Relaxed structures: Y2SnTe4

The Y and Sn atoms of Y2SnTe4 were arranged in different patterns on the sites that they share. All patterns used one cell of 14 atoms with 6 of these sites, and the atoms and the lattice relaxed.

Y2SnTe4 (P-1), C2/m order, relaxed in HSE06 (VASP):
{"group": "P-1", "cell": {"a": 4.394, "b": 7.632, "c": 8.548, "alpha": 114.64, "beta": 104.88, "gamma": 90.02}, "sites": [["Sn", "1a", 0, 0, 0], ["Te", "2i", 0.1259, 0.4541, 0.2517], ["Te", "2i", 0.3607, 0.0123, 0.7212], ["Y", "2i", 0.2628, 0.2779, 0.5258]]}

Y2SnTe4 (P-1), C2/m order, relaxed in PBEsol (VASP):
{"group": "P-1", "cell": {"a": 4.333, "b": 7.522, "c": 8.441, "alpha": 114.76, "beta": 104.82, "gamma": 90.06}, "sites": [["Sn", "1a", 0, 0, 0], ["Te", "2i", 0.124, 0.4566, 0.2471], ["Te", "2i", 0.3632, 0.0189, 0.7255], ["Y", "2i", 0.2602, 0.2761, 0.5212]]}

Y2SnTe4 (P1), Cm order, relaxed in HSE06 (VASP):
14
Lattice="7.9424 2.1942 -0.2913 4.54 -2.1923 6.8869 3.4006 -4.3837 -7.1774" pbc="T T T"
Y 6.674 -4.384 -5.304
Te 11.78 -2.189 -4.452
Te 7.59 -2.191 -3.406
Sn 4.678 -2.191 -2.321
Y 15.785 -4.382 -0.609
Te 10.087 -4.384 -0.399
Te 10.088 0.001 -0.399
Y 7.843 -2.191 -0.318
Te 5.797 -4.383 0.1
Te 5.798 0.002 0.099
Y 11.215 -2.191 1.583
Te 8.379 -2.19 2.726
Te 4.189 -2.193 3.772
Sn 9.219 0.002 4.565

Y2SnTe4 (P1), Cm order, relaxed in PBEsol (VASP):
14
Lattice="7.7625 2.1656 -0.3199 4.4089 -2.1664 6.7686 3.3548 -4.3345 -7.0895" pbc="T T T"
Y 6.507 -4.335 -5.248
Te 11.455 -2.169 -4.418
Te 7.526 -2.168 -3.421
Sn 4.611 -2.168 -2.273
Te 9.881 -4.334 -0.471
Te 9.881 -0.001 -0.471
Y 7.653 -2.168 -0.395
Te 5.655 -4.335 0.125
Te 5.654 -0.001 0.125
Y 10.915 -2.168 1.521
Te 8.101 -2.167 2.671
Te 4.171 -2.167 3.668
Sn 9.019 -0.001 4.496
Y 12.062 -0.001 6.374

Y2SnTe4 (P1), Cm order, relaxed in r2SCAN (VASP):
14
Lattice="7.9652 2.2005 -0.2867 4.5576 -2.2011 6.8849 3.4084 -4.4036 -7.1724" pbc="T T T"
Y 6.69 -4.403 -5.305
Te 11.806 -2.203 -4.43
Te 7.622 -2.202 -3.413
Sn 4.694 -2.202 -2.31
Y 15.827 -4.404 -0.611
Te 10.114 -4.403 -0.408
Te 10.113 -0.001 -0.407
Y 7.861 -2.202 -0.324
Te 5.824 -4.404 0.122
Te 5.823 -0.001 0.122
Y 11.247 -2.202 1.58
Te 8.398 -2.202 2.742
Te 4.214 -2.201 3.759
Sn 9.251 -0.001 4.575

Y2SnTe4 (P-1), P-1 order, relaxed in PBEsol (VASP):
{"group": "P-1", "cell": {"a": 8.124, "b": 8.24, "c": 8.78, "alpha": 106.94, "beta": 104.66, "gamma": 113.9}, "sites": [["Sn", "2i", 0.4948, 0.9576, 0.2605], ["Te", "2i", 0.1844, 0.9565, 0.4194], ["Te", "2i", 0.1867, 0.9346, 0.8993], ["Te", "2i", 0.283, 0.5363, 0.5675], ["Te", "2i", 0.2853, 0.5172, 0.0804], ["Y", "2i", 0.0066, 0.4862, 0.7554], ["Y", "2i", 0.2651, 0.2291, 0.2476]]}

Y2SnTe4 (P-1), P-1 order, relaxed in r2SCAN (VASP):
{"group": "P-1", "cell": {"a": 8.313, "b": 8.442, "c": 8.909, "alpha": 106.96, "beta": 104.58, "gamma": 114.52}, "sites": [["Sn", "2i", 0.4991, 0.954, 0.2601], ["Te", "2i", 0.1832, 0.9312, 0.9027], ["Te", "2i", 0.1942, 0.9559, 0.4139], ["Te", "2i", 0.2811, 0.5183, 0.0821], ["Te", "2i", 0.2838, 0.5377, 0.5668], ["Y", "2i", 0.008, 0.4851, 0.7545], ["Y", "2i", 0.2623, 0.2307, 0.2467]]}

Y2SnTe4 (P1), P1 order, relaxed in PBEsol (VASP):
14
Lattice="7.9315 2.1971 -0.1551 4.6487 -2.2 6.7369 3.2744 -4.3597 -6.8722" pbc="T T T"
Y 6.485 -4.355 -5.064
Te 11.631 -2.129 -3.978
Te 7.499 -2.218 -3.155
Y 4.64 -2.188 -1.951
Te 10.12 -4.328 -0.269
Sn 15.762 -4.311 -0.338
Te 10.11 -0.045 -0.283
Y 7.941 -2.198 -0.124
Te 5.741 -4.269 0.097
Te 5.743 -0.099 0.066
Y 11.216 -2.206 1.747
Te 8.363 -2.239 2.89
Te 4.294 -2.154 3.58
Sn 9.363 0.021 4.603

Y2SnTe4 (P1), P1 order, relaxed in r2SCAN (VASP):
14
Lattice="8.0868 2.224 -0.1546 4.7437 -2.2326 6.8376 3.3412 -4.4319 -6.9774" pbc="T T T"
Y 6.642 -4.432 -5.144
Te 11.911 -2.175 -4.046
Te 7.611 -2.254 -3.197
Y 4.724 -2.23 -1.977
Sn 16.044 -4.373 -0.339
Te 10.324 -0.057 -0.278
Te 10.304 -4.401 -0.25
Y 8.107 -2.232 -0.12
Te 5.881 -4.327 0.094
Te 5.865 -0.128 0.067
Y 11.47 -2.246 1.761
Te 8.589 -2.275 2.925
Te 4.31 -2.193 3.652
Sn 9.507 0.019 4.644
